Computed properties of Ti3Ir2ZnGa2Al (Amm2)

Ti3Ir2ZnGa2Al was built from Ti3Ir2CuGa2Al (Amm2) by replacing Cu by Zn.

r2SCAN: meta-GGA DFT, gave the structure
HSE06: hybrid DFT, relaxed for itself

Computing times, on virtual CPUs of a shared AMD EPYC server
Method | k-points | One run
r2SCAN | 10×5×5 | 80 s on 1 CPU
r2SCAN+SOC | 10×5×5 | 2 min on 2 CPUs
HSE06 | 10×5×5 | 92 s on 6 CPUs
HISS | 10×5×5 | 1.7 min on 6 CPUs
One run is the wall time to compute the 9-atom cell from scratch, at fixed geometry with those k-points, plus any analysis of its bands, orbitals and charges, which differs between methods.

The resistivity is only the part that phonons cause in a perfect, ordered crystal, by the Boltzmann equation with harmonic phonons and no thermal expansion. In tests, half of 74 compounds measured 1.1 to 2 times r2SCAN's value, or 1.2 to 2.1 times PBEsol's, in part from their defects. A quarter measured more, carbides often several times as much, and a few about a third less than was computed. Spin-orbit coupling is left out, and can matter with Ir: in tests with Ta, W, Re, Ir and Pt, leaving it out put the resistivity 4 to 36% low. With a mean free path under about 3 nm a real metal's resistivity begins to saturate. That is left out, and may be why PBEsol puts titanium's and vanadium's about 25% high. Vanadium's is 60% high in r2SCAN, which makes its coupling too strong. The mean over directions is the inverse of the mean conductivity, and is near a polycrystal's value. HSE06 tends to make a metal's bands too wide and its moments too large, so a GGA is often nearer to measurement.

Orthorhombic, Amm2 (No. 38), with a = 2.964 Å, b = 12.584 Å, c = 7.258 Å
Al 2b (1/2, 0, 0.326)
Ti 2a (0, 0, 0.992), 4d (0, 0.1909, 0.431)
Zn 2a (0, 0, 0.616)
Ga 4e (1/2, 0.3546, 0.261)
Ir 4e (1/2, 0.1639, 0.120)

Property | r2SCAN | HSE06
Formation energy (eV/atom) | −0.673 | −0.700
Volume per atom (Å³) | 15.04 | 15.00
Resistivity from phonons at 300 K (mean over directions), in μΩ cm | 95.6 | n/a

It has no band gap in r2SCAN, and the states at the Fermi level are mainly Ti d. It has none in HSE06 or HISS either.

At 0 K, r2SCAN finds no imaginary vibration in a supercell of 144 atoms.